Relaxed structures: WCu

Films of WCu with (110) faces were cut to different thicknesses. Each has the bulk's composition, and bare surfaces. Indices refer to the conventional cell of the ordered crystal (P4/mmm). On the cubic axes of the simpler crystal in which Cu and W aren't told apart, (110) is of the type {100}. The in-plane lattice was held at the bulk's, and all atoms relaxed.

The (110) surface of WCu (P4/mmm), 3.7 Å film, relaxed in PBE (VASP):
4
Lattice="4.0291 0 0 0 3.7418 0 0 0 14.8681" pbc="T T F"
Cu 0 1.871 6.55
W 2.015 0 6.607
Cu 0 0 8.318
W 2.015 1.871 8.261

The (110) surface of WCu (P4/mmm), 7.5 Å film, relaxed in PBE (VASP):
8
Lattice="4.0291 0 0 0 3.7418 0 0 0 18.6043" pbc="T T F"
W 2.015 0 6.553
Cu 0 1.871 6.551
W 2.015 1.871 8.265
Cu 0 0 8.414
Cu 0 1.871 10.19
W 2.015 0 10.339
Cu 0 0 12.053
W 2.015 1.871 12.052

The (110) surface of WCu (P4/mmm), 11.2 Å film, relaxed in PBE (VASP):
12
Lattice="4.0291 0 0 0 3.7418 0 0 0 22.3405" pbc="T T F"
W 2.015 0 6.546
Cu 0 1.871 6.543
W 2.015 1.871 8.277
Cu 0 0 8.38
Cu 0 1.871 10.206
W 2.015 0 10.28
Cu 0 0 12.135
W 2.015 1.871 12.061
Cu 0 1.871 13.96
W 2.015 0 14.063
Cu 0 0 15.797
W 2.015 1.871 15.794

The (110) surface of WCu (P4/mmm), 14.9 Å film, relaxed in PBE (VASP):
16
Lattice="4.0291 0 0 0 3.7418 0 0 0 26.0768" pbc="T T F"
W 2.015 0 6.549
Cu 0 1.871 6.542
W 2.015 1.871 8.283
Cu 0 0 8.383
Cu 0 1.871 10.207
W 2.015 0 10.264
Cu 0 0 12.107
W 2.015 1.871 12.076
W 2.015 0 14.001
Cu 0 1.871 13.97
W 2.015 1.871 15.813
Cu 0 0 15.87
Cu 0 1.871 17.693
W 2.015 0 17.794
Cu 0 0 19.535
W 2.015 1.871 19.527
